Crystal record: PdSnS2 (R-3m)

PdSnS2 was built from PdSnSe2 (R-3m) by replacing Se by S.

The geometry is from PBEsol (our DFT code, 420 eV cutoff) under symmetry constraints. Values from the hybrid HSE06 (our DFT code) follow a separate relaxation.

Computing times, on virtual CPUs of a shared AMD EPYC server
Method | k-points | One run
PBEsol (our DFT code) | 10×10×10 | 22 s on 1 CPU
r2SCAN (our DFT code) | 10×10×10 | 40 s on 1 CPU
HSE06 (our DFT code) | 8×8×8 | 26 s on 4 CPUs
PBEsol+DMFT (w2dynamics) | 10×10×10 | not given
One run is the wall time to compute the 4-atom cell from scratch, at fixed geometry with those k-points, plus any analysis of its bands, orbitals and charges, which differs between methods. DMFT's k-points and times are for primitive cells, which can have fewer atoms, and one run covers its bands and all the iterations of its loop.

A machine-learned potential finds that this structure, once disturbed, distorts and gains at least 61 meV per atom. The formation energy's elemental references include the S8 molecule. The plasma energy is the unscreened one, from the bands' slopes on the Fermi surface, which was sampled on a fine grid of its own, and not on the k-mesh. It is not the plasmon's energy, which is shifted by transitions between bands. Among metals that have been measured, Drude fits to optical data mostly come within 10% of such values for simple and noble metals. They are up to about 40% lower for transition metals and their compounds, and lower still for strongly correlated ones. The mean over directions is a root mean square. The product ρλ of resistivity and mean free path follows from the Fermi surface alone, which was sampled on a fine grid of its own, and not on the k-mesh. It assumes one mean free path λ for all electrons, and gives neither ρ nor λ by itself. The smaller it is, the less resistivity a thin film's or wire's surfaces add. As a guide to real films it is rough: among metals that have been measured, fits to resistivity against thickness match it for some, and are larger for most, at times tenfold. The mean over directions is a harmonic one. HSE06 tends to make a metal's bands too wide and its moments too large, so a GGA is often nearer to measurement.

The crystal is trigonal (R-3m). Its primitive cell in extended XYZ format, in Å:
4
Lattice="1.8886 3.2712 0 -1.8886 3.2712 0 0 -2.1808 5.8849" pbc="T T T"
S 0 0 4.599
S 0 4.362 1.286
Pd 0 0 0
Sn 0 2.181 2.942

Method | Formation energy (eV/atom) | Volume per atom (Å³) | Drude plasma energy (mean over directions), in eV | Resistivity times mean free path, ρλ (mean over directions), in 10⁻¹⁶ Ω m²
PBEsol | −0.363 | 18.18 | 6.14 | 9.16
HSE06 | −0.262 | 18.39 | n/a | n/a

It has no band gap in PBEsol, and the states at the Fermi level are mainly S p and Pd d. It has none in HSE06 either. BLYP in the program VASP disagrees on the volume per atom, giving 20.88 Å³. Dynamical mean-field theory (PBEsol+DMFT in w2dynamics; U = 5.1 eV and J = 0.7 eV on Pd d; a static U of 3 eV on S p) describes the paramagnet at 600 K. Such results depend on U and J, and some true Mott insulators stay metals. The paramagnet is a Fermi liquid. It has a mass enhancement of 1.2 and no large unscreened d moment.

At 0 K, PBEsol finds no imaginary vibration at the zone centre.